Relaxed structures from a DFT study of Si on Hf's site in HfO2 (P42/nmc)

They can include metastable forms and reference structures, such as a clean host or a free molecule. Learned potentials proposed many of the starting structures, and made any amorphous part.

A periodic cell (Hf19O40Si, charge +1, net moment 1 μB), relaxed in HSE06:
60
Lattice="3.5764 7.1528 -5.2019 3.5764 7.1528 5.2019 7.1528 -3.5764 -5.2019" pbc="T T T"
O 9.976 2.862 -8.036
O 9.924 6.029 -8.019
O 8.025 4.385 -7.575
Hf 6.303 4.403 -6.561
Hf 9.85 4.476 -6.404
O 6.181 6.149 -5.542
O 9.78 2.592 -5.441
O 6.289 2.751 -5.403
O 9.774 6.343 -5.427
O 13.377 9.852 -5.434
O 7.933 0.888 -4.994
O 8.149 4.48 -4.972
O 11.764 7.984 -4.984
O 7.903 8.064 -4.853
Hf 4.447 6.067 -4.039
Hf 8.078 9.915 -3.974
Hf 8.093 -0.878 -3.927
Hf 8.076 2.663 -3.933
Hf 8.024 6.249 -3.884
Hf 11.543 6.251 -3.878
Hf 11.652 9.827 -3.887
Hf 4.576 2.622 -3.794
O 6.317 10.231 -3.074
O 2.669 2.512 -3.039
O 6.19 6.004 -2.982
O 9.823 2.583 -2.819
O 6.332 2.807 -2.788
O 9.791 6.488 -2.821
O 9.774 9.698 -2.821
O 7.968 0.885 -2.39
O 4.413 4.379 -2.391
O 8.13 4.543 -2.356
O 11.694 8.134 -2.393
O 8.147 11.719 -2.372
O 4.579 0.904 -2.273
O 7.751 7.997 -2.174
O 4.896 8.232 -2.067
Hf 6.258 11.586 -1.422
Hf 2.703 0.862 -1.307
Hf 2.678 4.496 -1.346
Hf 6.27 4.543 -1.35
Si 6.364 7.934 -1.305
Hf 6.328 0.927 -1.233
Hf 9.809 4.447 -1.248
Hf 9.803 8.046 -1.25
O 6.082 9.412 -0.566
O 2.682 2.725 -0.386
O 6.225 6.553 -0.434
O 6.317 2.657 -0.2
O 9.887 6.192 -0.225
O 4.652 4.549 0.199
O 7.929 4.525 0.247
O 7.76 11.417 0.188
O 1.02 0.84 0.432
O 8.303 8.038 0.357
O 4.062 8.037 0.457
Hf 4.481 6.275 1.346
Hf 8.171 6.25 1.341
O 6.328 6.397 2.241
O 4.42 8.047 2.975

A periodic cell (Hf19O40Si, charge +4), relaxed in DD-RSH-CAM:
60
Lattice="3.5764 7.1528 -5.2019 3.5764 7.1528 5.2019 7.1528 -3.5764 -5.2019" pbc="T T T"
O 9.958 2.868 -7.969
O 9.79 6.018 -7.945
O 7.945 4.413 -7.62
Hf 6.193 4.416 -6.506
Hf 9.948 4.479 -6.419
O 6.198 6.243 -5.475
O 9.832 2.613 -5.361
O 5.953 2.67 -5.412
O 9.835 6.288 -5.388
O 13.332 9.939 -5.387
O 7.858 0.982 -5.056
O 8.041 4.423 -5.04
O 4.316 4.612 -4.976
O 11.771 7.977 -4.983
O 8.009 8.065 -4.954
Hf 7.739 -0.756 -3.967
Hf 8.065 6.235 -3.967
Hf 8.319 9.888 -3.998
Hf 8.077 2.72 -3.873
Hf 11.604 6.202 -3.86
Hf 4.591 6.384 -3.868
Hf 11.709 9.833 -3.901
Hf 4.503 2.96 -3.822
O 4.66 0.895 -3.627
O 6.322 5.984 -2.961
O 2.689 2.638 -2.837
O 6.324 2.795 -2.757
O 9.809 6.492 -2.817
O 9.896 9.733 -2.786
O 9.817 2.554 -2.748
O 8.095 0.682 -2.388
O 4.456 4.495 -2.382
O 8.191 4.495 -2.443
O 11.711 8.157 -2.43
O 7.977 11.409 -2.386
O 4.539 0.856 -2.211
O 4.927 8.114 -2.177
O 7.777 8.228 -2.178
Hf 2.691 4.632 -1.407
Hf 6.344 4.588 -1.375
Hf 9.887 8.12 -1.397
Hf 2.565 0.835 -1.297
Si 6.365 8.12 -1.284
Hf 6.42 0.878 -1.181
Hf 9.777 4.54 -1.232
Hf 6.281 11.715 -1.208
O 2.742 2.803 -0.351
O 6.539 6.716 -0.386
O 6.38 9.562 -0.417
O 6.366 2.614 -0.166
O 9.657 6.354 -0.157
O 7.922 4.47 0.145
O 4.819 4.599 0.207
O 0.924 1.011 0.268
O 4.205 8.024 0.377
O 2.676 2.928 1.064
Hf 4.37 6.261 1.334
Hf 7.955 6.013 1.39
O 6.163 6.302 2.381
O 4.371 8.112 2.9

A periodic cell (Hf19O40Si, charge +3, net moment 1 μB), relaxed in DD-RSH-CAM:
60
Lattice="3.5764 7.1528 -5.2019 3.5764 7.1528 5.2019 7.1528 -3.5764 -5.2019" pbc="T T T"
O 9.789 2.781 -8.1
O 7.959 4.462 -7.628
Hf 9.78 4.43 -6.635
Hf 6.258 4.377 -6.516
O 6.203 6.166 -5.55
O 10.224 2.79 -5.518
O 13.385 9.948 -5.476
O 6.273 2.718 -5.366
O 9.968 6.125 -5.305
O 8.142 4.385 -5.07
O 8.279 0.975 -4.903
O 11.819 7.981 -4.934
O 8.118 7.966 -4.841
Hf 8.062 6.116 -3.996
Hf 4.359 6.188 -4.008
Hf 8.113 -0.829 -3.929
Hf 7.948 9.778 -3.888
Hf 11.552 9.871 -3.935
Hf 4.527 2.706 -3.763
Hf 8.005 2.679 -3.833
Hf 11.482 6.491 -3.578
O 6.253 6.251 -3.001
O 9.86 2.616 -2.9
O 2.684 2.726 -2.852
O 6.247 10.17 -2.868
O 6.337 -0.997 -2.761
O 6.258 2.838 -2.793
O 9.717 9.719 -2.797
O 9.64 6.489 -2.715
O 4.463 4.549 -2.387
O 8.094 4.488 -2.404
O 8.145 11.793 -2.415
O 7.94 1.008 -2.331
O 4.66 7.93 -2.288
O 11.591 8.099 -2.256
O 4.543 0.903 -2.225
O 7.638 8.098 -2.16
Si 6.16 7.445 -1.764
Hf 6.253 11.806 -1.466
Hf 2.614 0.865 -1.36
Hf 6.273 4.372 -1.293
Hf 2.706 4.484 -1.268
Hf 9.563 8.114 -1.253
Hf 6.286 0.772 -1.158
Hf 9.795 4.596 -1.225
O 6.132 6.345 -0.544
O 5.93 8.815 -0.433
O 2.748 2.647 -0.261
O 6.402 2.596 -0.22
O 9.899 6.344 -0.162
O 4.609 4.375 0.229
O 7.962 4.576 0.229
O 7.742 11.467 0.166
O 0.937 0.907 0.27
O 8.217 8.105 0.401
O 5.025 8.417 0.39
Hf 4.514 6.134 1.242
Hf 8.144 6.335 1.365
O 6.28 6.519 2.179
O 4.348 8.211 2.838

A periodic cell (Hf19O40Si, charge +2), relaxed in DD-RSH-CAM:
60
Lattice="3.5764 7.1528 -5.2019 3.5764 7.1528 5.2019 7.1528 -3.5764 -5.2019" pbc="T T T"
O 9.842 2.794 -7.972
O 9.877 5.996 -7.968
O 7.904 4.392 -7.554
Hf 6.162 4.459 -6.538
Hf 9.871 4.469 -6.402
O 6.213 2.719 -5.486
O 6.207 6.21 -5.515
O 9.69 2.651 -5.368
O 9.819 6.29 -5.375
O 13.395 9.889 -5.408
O 7.936 0.886 -4.963
O 8.066 4.497 -4.963
O 11.737 7.981 -4.91
O 7.959 8.068 -4.797
Hf 4.332 2.66 -4.026
Hf 7.937 2.714 -3.962
Hf 4.385 6.214 -3.981
Hf 7.928 -0.872 -3.949
Hf 7.878 6.255 -3.885
Hf 11.425 6.186 -3.828
Hf 4.483 -0.861 -3.662
Hf 11.542 9.706 -3.743
O 6.1 5.874 -2.964
O 6.28 9.817 -3.043
O 6.118 2.631 -2.877
O 9.674 9.617 -2.869
O 9.699 2.563 -2.784
O 9.646 6.327 -2.764
O 4.199 4.286 -2.517
O 8 11.602 -2.483
O 7.971 4.32 -2.387
O 11.579 8.029 -2.356
O 7.966 0.765 -2.323
O 4.483 0.653 -2.167
O 7.617 7.845 -2.081
O 4.769 8.073 -2.124
Si 6.249 8.673 -1.84
Hf 6.034 4.301 -1.608
Hf 2.596 0.89 -1.314
Hf 9.684 4.476 -1.324
Hf 2.577 4.561 -1.29
Hf 6.193 11.714 -1.297
Hf 6.254 0.858 -1.221
Hf 9.637 7.986 -1.216
O 6.362 9.668 -0.559
O 2.78 2.762 -0.405
O 6.263 2.668 -0.235
O 9.917 6.175 -0.222
O 7.118 5.324 -0.06
O 4.562 4.672 0.046
O 7.89 11.601 0.127
O 8.168 4.414 0.282
O 1.063 0.892 0.366
O 4.194 7.996 0.375
O 8.309 7.969 0.448
Hf 4.501 2.844 1.074
Hf 4.283 6.276 1.409
O 6.156 9.488 2.13
O 6.143 6.362 2.258
O 4.306 8.011 2.935

A periodic cell (Hf19O40Si), relaxed in DD-RSH-CAM:
60
Lattice="3.5764 7.1528 -5.2019 3.5764 7.1528 5.2019 7.1528 -3.5764 -5.2019" pbc="T T T"
O 9.9 2.82 -8.055
O 8.027 4.412 -7.57
Hf 6.304 4.446 -6.55
Hf 9.923 4.469 -6.455
O 9.832 2.6 -5.458
O 6.267 2.761 -5.457
O 6.252 6.201 -5.543
O 9.784 6.334 -5.465
O 13.352 9.855 -5.439
O 7.942 0.9 -4.965
O 4.257 4.392 -4.957
O 8.156 4.462 -4.967
O 11.761 7.981 -4.954
O 7.938 8.079 -4.844
Hf 8.077 -0.878 -3.929
Hf 4.49 2.652 -3.88
Hf 8.049 2.68 -3.9
Hf 4.466 6.169 -3.942
Hf 8.021 6.238 -3.928
Hf 11.539 6.263 -3.863
Hf 11.626 9.831 -3.905
Hf 8.054 9.923 -3.94
O 2.652 2.571 -2.962
O 6.242 5.897 -3.029
O 6.279 10.193 -3.028
O 9.774 9.697 -2.854
O 6.34 -1.108 -2.848
O 9.833 2.573 -2.842
O 6.265 2.79 -2.841
O 9.76 6.474 -2.85
O 11.647 8.107 -2.368
O 4.531 0.881 -2.264
O 7.97 0.903 -2.349
O 4.395 4.419 -2.34
O 8.132 4.462 -2.35
O 8.128 11.674 -2.341
O 7.696 8.024 -2.147
O 4.827 8.062 -2.15
Hf 6.263 4.555 -1.354
Hf 6.263 11.536 -1.353
Hf 2.684 0.893 -1.305
Hf 6.285 0.936 -1.257
Hf 9.815 4.423 -1.255
Hf 2.637 4.489 -1.35
Si 6.261 8.044 -1.303
Hf 9.751 8.044 -1.252
O 6.238 6.61 -0.457
O 6.28 9.479 -0.458
O 2.696 2.737 -0.339
O 9.891 6.179 -0.264
O 6.322 2.658 -0.237
O 4.688 4.545 0.243
O 7.912 4.533 0.25
O 1.005 0.858 0.357
O 8.408 8.026 0.423
O 4.112 8.065 0.422
Hf 4.456 6.285 1.323
Hf 8.14 6.251 1.339
O 6.295 6.37 2.239
O 4.415 8.059 2.937

A periodic cell (Hf19O40Si, charge -1, net moment 1 μB), relaxed in DD-RSH-CAM:
60
Lattice="3.5764 7.1528 -5.2019 3.5764 7.1528 5.2019 7.1528 -3.5764 -5.2019" pbc="T T T"
O 9.827 2.847 -8.037
O 8.103 4.74 -7.34
Hf 9.986 4.53 -6.468
Hf 6.345 4.459 -6.438
O 9.826 2.697 -5.45
O 6.146 6.274 -5.538
O 6.207 2.73 -5.409
O 9.7 6.359 -5.387
O 13.358 9.782 -5.44
O 7.927 0.985 -4.975
O 4.281 4.39 -4.956
O 11.826 7.873 -5.014
O 7.73 8.207 -4.942
O 8.017 4.515 -4.792
Hf 8.133 -0.84 -4.001
Hf 7.996 6.436 -3.954
Hf 11.625 9.676 -3.991
Hf 4.439 2.607 -3.948
Hf 4.448 6.166 -3.944
Hf 8 2.744 -3.792
Hf 11.403 6.261 -3.773
Hf 8.233 9.905 -3.845
Hf 4.612 -0.927 -3.746
O 6.343 10.229 -3.136
O 6.253 5.86 -3.04
O 9.847 2.537 -2.865
O 6.447 -1.01 -2.779
O 6.16 2.736 -2.804
O 9.649 6.212 -2.692
O 9.941 9.95 -2.727
O 11.613 8.029 -2.402
O 4.54 0.819 -2.267
O 8.001 0.953 -2.346
O 4.321 4.44 -2.34
O 8.177 11.7 -2.32
O 7.73 8.008 -2.247
O 4.859 8.072 -2.186
O 8.042 4.195 -2.139
Hf 2.662 0.913 -1.387
Hf 6.186 4.552 -1.362
Hf 6.31 11.525 -1.404
Hf 6.305 0.931 -1.28
Hf 2.59 4.577 -1.299
Si 6.295 8.028 -1.348
Hf 9.791 4.44 -1.175
Hf 9.76 8.033 -1.198
O 6.439 9.477 -0.581
O 2.395 2.753 -0.5
O 6.228 6.582 -0.536
O 6.338 2.657 -0.197
O 9.91 6.22 -0.193
O 4.632 4.516 0.238
O 0.848 0.854 0.39
O 7.994 4.498 0.408
O 8.361 7.973 0.391
O 4.17 8.117 0.388
Hf 4.435 6.309 1.318
O 6.191 9.599 2.12
O 6.272 6.443 2.177
O 4.356 8.017 2.935

A periodic cell (Hf19O40Si, charge -2), relaxed in DD-RSH-CAM:
60
Lattice="3.5764 7.1528 -5.2019 3.5764 7.1528 5.2019 7.1528 -3.5764 -5.2019" pbc="T T T"
O 9.803 2.843 -8.021
O 8.124 4.834 -7.244
Hf 10.042 4.532 -6.501
Hf 6.358 4.469 -6.385
O 6.111 6.319 -5.541
O 6.196 2.693 -5.419
O 9.867 2.742 -5.444
O 9.681 6.311 -5.387
O 13.38 9.739 -5.441
O 11.856 7.831 -5.053
O 7.99 1.028 -4.972
O 4.318 4.376 -4.962
O 7.728 8.25 -5.021
O 7.922 4.523 -4.714
Hf 8.142 -0.805 -4.024
Hf 4.416 2.568 -3.989
Hf 4.438 6.159 -3.953
Hf 8.018 6.503 -3.965
Hf 11.605 9.607 -3.995
Hf 7.955 2.755 -3.751
Hf 11.323 6.293 -3.766
Hf 8.305 9.871 -3.827
Hf 4.644 -0.927 -3.725
O 6.37 10.231 -3.177
O 6.259 5.88 -3.048
O 9.824 2.495 -2.883
O 6.48 -1.024 -2.787
O 6.111 2.751 -2.803
O 9.599 6.076 -2.654
O 10.007 10.058 -2.695
O 4.29 4.463 -2.353
O 11.633 8.006 -2.39
O 4.567 0.814 -2.291
O 7.97 0.944 -2.332
O 7.728 8.018 -2.282
O 8.192 11.724 -2.314
O 4.879 8.065 -2.184
O 8.012 4.112 -2.048
Hf 2.669 0.921 -1.45
Hf 6.139 4.56 -1.396
Hf 6.316 11.527 -1.434
Hf 2.589 4.606 -1.254
Si 6.307 8.018 -1.345
Hf 9.747 8.038 -1.287
Hf 6.29 0.938 -1.196
Hf 9.779 4.448 -1.115
O 2.331 2.739 -0.555
O 6.234 6.565 -0.555
O 6.48 9.48 -0.618
O 6.362 2.718 -0.197
O 9.949 6.272 -0.208
O 4.61 4.505 0.228
O 8.328 7.946 0.345
O 0.765 0.861 0.434
O 4.205 8.14 0.386
O 8.116 4.479 0.489
Hf 4.417 6.319 1.331
O 6.284 6.456 2.149
O 6.168 9.554 2.069
O 4.338 7.95 2.953

A periodic cell (Hf19O40Si, charge +1, net moment 1 μB), relaxed in DD-RSH-CAM:
60
Lattice="3.5764 7.1528 -5.2019 3.5764 7.1528 5.2019 7.1528 -3.5764 -5.2019" pbc="T T T"
O 9.977 2.859 -8.039
O 9.928 6.024 -8.017
O 8.026 4.385 -7.57
Hf 6.301 4.402 -6.558
Hf 9.839 4.476 -6.394
O 6.181 6.153 -5.548
O 9.774 2.596 -5.445
O 6.291 2.747 -5.411
O 9.771 6.343 -5.429
O 13.379 9.846 -5.438
O 7.931 0.888 -4.99
O 8.151 4.483 -4.966
O 11.759 7.983 -4.983
O 4.597 7.994 -4.764
O 7.901 8.065 -4.844
Hf 4.448 6.066 -4.046
Hf 8.077 9.922 -3.983
Hf 8.093 -0.873 -3.933
Hf 8.073 2.664 -3.935
Hf 8.022 6.249 -3.879
Hf 11.543 6.249 -3.879
Hf 11.652 9.826 -3.887
Hf 4.574 2.622 -3.795
O 6.318 10.239 -3.082
O 2.669 2.512 -3.04
O 6.188 5.997 -2.989
O 9.82 2.576 -2.822
O 6.331 2.809 -2.794
O 9.792 6.488 -2.822
O 9.772 9.701 -2.826
O 7.97 0.885 -2.388
O 4.412 4.378 -2.39
O 8.128 4.542 -2.351
O 11.69 8.136 -2.393
O 8.144 11.719 -2.372
O 4.576 0.904 -2.267
O 7.752 7.989 -2.161
O 4.907 8.236 -2.054
Hf 6.269 4.542 -1.357
Hf 6.257 11.582 -1.425
Hf 2.701 0.864 -1.306
Hf 2.675 4.499 -1.348
Si 6.373 7.939 -1.295
Hf 6.327 0.931 -1.234
Hf 9.809 4.443 -1.247
Hf 9.806 8.043 -1.245
O 6.085 9.41 -0.574
O 2.683 2.726 -0.391
O 6.232 6.557 -0.443
O 6.316 2.662 -0.205
O 9.888 6.188 -0.228
O 4.655 4.557 0.197
O 7.764 11.417 0.185
O 7.933 4.523 0.251
O 8.318 8.035 0.368
O 4.052 8.036 0.461
Hf 8.175 6.248 1.343
Hf 4.476 6.278 1.349
O 6.327 6.397 2.235
O 4.421 8.044 2.979

A periodic cell (Hf19O40Si, charge +3, net moment 1 μB), relaxed in HSE06:
60
Lattice="3.5764 7.1528 -5.2019 3.5764 7.1528 5.2019 7.1528 -3.5764 -5.2019" pbc="T T T"
O 9.949 2.8 -8.002
O 10.034 6.03 -7.914
O 8.082 4.413 -7.46
Hf 10.104 4.403 -6.454
Hf 6.237 4.455 -6.466
O 5.862 2.571 -5.516
O 6.191 6.295 -5.461
O 9.822 2.647 -5.361
O 9.769 6.175 -5.361
O 13.269 9.926 -5.419
O 7.95 0.982 -5.077
O 4.329 4.567 -4.977
O 11.708 7.945 -4.979
O 7.812 4.39 -4.906
O 8.001 8.036 -4.933
Hf 8.035 -0.747 -3.997
Hf 4.425 2.804 -3.957
Hf 8.158 9.909 -4.009
Hf 7.983 6.198 -3.927
Hf 4.572 6.32 -3.886
Hf 11.692 9.804 -3.936
Hf 8.092 2.69 -3.834
Hf 11.533 6.185 -3.843
Hf 4.616 -1.126 -3.577
O 2.66 2.417 -3.015
O 6.264 9.838 -2.996
O 6.236 2.747 -2.898
O 6.272 5.93 -2.859
O 9.879 9.741 -2.894
O 9.838 2.527 -2.788
O 9.763 6.359 -2.758
O 4.595 0.735 -2.373
O 8.003 0.876 -2.409
O 4.371 4.304 -2.417
O 11.714 8.051 -2.435
O 8.055 11.539 -2.393
O 8.159 4.362 -2.337
O 7.866 8.146 -2.288
O 4.866 7.979 -2.17
Si 6.354 8.629 -1.756
Hf 6.267 4.296 -1.464
Hf 2.754 0.927 -1.355
Hf 9.892 8.088 -1.434
Hf 2.684 4.568 -1.317
Hf 6.246 11.721 -1.29
Hf 6.298 0.771 -1.226
Hf 9.811 4.598 -1.162
O 6.382 9.744 -0.529
O 6.571 7.257 -0.428
O 6.288 2.571 -0.271
O 2.74 2.781 -0.342
O 9.693 6.398 -0.098
O 4.778 4.631 0.162
O 7.84 4.543 0.263
O 0.824 0.981 0.354
O 7.49 7.671 0.395
O 4.314 7.991 0.39
Hf 4.416 6.242 1.435
O 6.256 6.213 2.354
O 4.401 8.034 2.973

A periodic cell (Hf19O40Si, charge +3, net moment 1 μB), relaxed in DD-RSH-CAM:
60
Lattice="3.5764 7.1528 -5.2019 3.5764 7.1528 5.2019 7.1528 -3.5764 -5.2019" pbc="T T T"
O 9.953 2.8 -8
O 10.03 6.029 -7.915
O 8.083 4.419 -7.458
Hf 6.237 4.457 -6.47
Hf 10.112 4.404 -6.445
O 5.866 2.575 -5.514
O 6.194 6.296 -5.464
O 9.821 2.639 -5.368
O 9.772 6.178 -5.363
O 13.272 9.92 -5.418
O 7.952 0.976 -5.07
O 4.333 4.569 -4.973
O 11.706 7.942 -4.973
O 7.812 4.388 -4.902
O 8.003 8.034 -4.933
Hf 8.032 -0.754 -3.993
Hf 4.419 2.81 -3.955
Hf 8.162 9.899 -4.004
Hf 7.982 6.194 -3.933
Hf 4.572 6.316 -3.887
Hf 11.69 9.8 -3.938
Hf 8.093 2.684 -3.835
Hf 11.531 6.177 -3.846
Hf 4.612 -1.127 -3.575
O 2.656 2.424 -3.02
O 6.264 9.845 -3.002
O 6.234 2.748 -2.904
O 6.272 5.926 -2.868
O 9.882 9.739 -2.894
O 9.837 2.525 -2.789
O 9.76 6.364 -2.76
O 4.596 0.731 -2.372
O 7.998 0.875 -2.404
O 4.371 4.304 -2.412
O 11.71 8.052 -2.429
O 8.055 11.548 -2.389
O 8.157 4.358 -2.336
O 7.86 8.165 -2.29
O 4.877 7.996 -2.164
Si 6.357 8.648 -1.765
Hf 6.267 4.287 -1.467
Hf 2.756 0.927 -1.363
Hf 9.889 8.09 -1.433
Hf 2.682 4.561 -1.314
Hf 6.242 11.719 -1.291
Hf 6.296 0.77 -1.223
Hf 9.803 4.589 -1.158
O 6.39 9.749 -0.543
O 6.589 7.277 -0.434
O 6.286 2.57 -0.275
O 2.738 2.776 -0.345
O 9.704 6.392 -0.104
O 4.774 4.625 0.168
O 7.853 4.541 0.271
O 0.821 0.976 0.358
O 7.49 7.674 0.39
O 4.305 7.986 0.401
Hf 4.409 6.241 1.436
O 6.253 6.217 2.347
O 4.397 8.04 2.981
